Crystal record: Mn2PdAg3O6 (C2/m)

The starting structure is that of Na3IrCd2O6 (C2/m), with Cd replaced by Mn, Ir replaced by Pd, and Na replaced by Ag.

Method
VASP relaxed the atoms and the lattice in PBE+U, with PBE PAW potentials (O, Mn_pv, Pd, Ag), a 520 eV cutoff, Gaussian smearing of 0.05 eV, U = 3.9 eV on Mn d and 5×5×2 k-points along the computed cell's own vectors. r2SCAN was run once at that geometry, with no U, from the same starting spins. The spins are collinear and spin–orbit coupling is left out, so no moment has an orbital part. An atom's moment is the part within a sphere round it, so the atoms' moments needn't add up to the cell's. In a test, such moments on V to Ni lay typically 0.2 to 0.4 μB from measured ordered moments. In a test, a search of spin orders like the one below ended with antiparallel spins for three in four known antiferromagnets, and with parallel ones for seven in eight ferromagnets.

Computing times, on virtual CPUs of a shared server
Method | k-points | Work | Runs | Total CPU time
PBE+U (VASP) | 5×5×2 | 1 cell of 24 atoms, relaxed | 9 | 2.7 h
r2SCAN (VASP) | 5×5×2 | 1 cell of 24 atoms, fixed geometry | 1 | 2 h
A total includes any relaxation, mostly from another method's geometry, and further runs for band edges, spin states, other properties or references, whose cells and meshes can differ.

The atoms moved far, or the cell changed much in shape, as it relaxed. So its bonds may not be those of the starting structure. The PBE+U formation energy is against the pure elements, each relaxed by the same method but with no U on Mn. It includes the fitted corrections of Wang et al. (2021) that the Materials Project uses: −0.687 eV for each O and −1.668 eV for each Mn. In a test on known compounds, such values lay typically 0.05 eV per atom from measured enthalpies, and over 0.18 in one case of ten. It doesn't show whether the crystal is stable against other compounds.

Results
Property | Method and value
Net spin moment of the 24-atom cell | PBE+U gives 0.00 μB, r2SCAN gives 0.00 μB
Formation energy | PBE+U gives −1.163 eV/atom
Volume | PBE+U gives 13.41 Å³ per atom

In PBE+U the state given has antiparallel spins that cancel, and a gap at the computed k-points. Its spins started with sizes of 5 μB on Mn. The cell was doubled to hold this order. The crystal was first relaxed from a start with parallel spins, and two other patterns of signs were then tried at that geometry. The lower lay 48 meV per atom of Mn below the first state, so it was relaxed in its turn and is the one given. The first had parallel spins, with a net moment of 16.77 μB for this cell. An order that wasn't tried may lie lower. The relaxation kept the symmetry of the atoms and their starting spins. Any distortions of under 0.02 Å were then averaged out.

Structure
The crystal is monoclinic (C2/m). Its 24-atom cell in JSON:
{"lattice_angstrom": [[2.7503, -4.4918, 0.785], [2.7503, 4.4918, 0.785], [-0.8117, 0.0, 12.7941]], "species": ["O", "O", "O", "O", "O", "O", "O", "O", "O", "O", "O", "O", "Mn", "Mn", "Mn", "Mn", "Pd", "Pd", "Ag", "Ag", "Ag", "Ag", "Ag", "Ag"], "fractional": [[0.4061, 0.4061, 0.4173], [0.5939, 0.5939, 0.0827], [0.0668, 0.7205, 0.4164], [0.2795, 0.9332, 0.0836], [0.7205, 0.0668, 0.4164], [0.9332, 0.2795, 0.0836], [0.4061, 0.4061, 0.9173], [0.5939, 0.5939, 0.5827], [0.0668, 0.7205, 0.9164], [0.2795, 0.9332, 0.5836], [0.7205, 0.0668, 0.9164], [0.9332, 0.2795, 0.5836], [0.6664, 0.3336, 0.0], [0.3336, 0.6664, 0.0], [0.6664, 0.3336, 0.5], [0.3336, 0.6664, 0.5], [0.0, 0.0, 0.0], [0.0, 0.0, 0.5], [0.5, 0.5, 0.25], [0.8317, 0.1683, 0.25], [0.1683, 0.8317, 0.25], [0.5, 0.5, 0.75], [0.8317, 0.1683, 0.75], [0.1683, 0.8317, 0.75]]}

Spin moments in μB, in the same order of atoms:
PBE+U: 0.19 −0.19 0.02 −0.02 0.02 −0.02 −0.19 0.19 −0.02 0.02 −0.02 0.02 3.90 3.90 −3.90 −3.90 −0.49 0.49 0.00 0.00 0.00 0.00 0.00 0.00
r2SCAN: 0.03 −0.03 −0.02 0.02 −0.02 0.02 −0.03 0.03 0.02 −0.02 0.02 −0.02 3.76 3.76 −3.76 −3.76 0.13 −0.13 0.00 0.00 0.00 0.00 0.00 0.00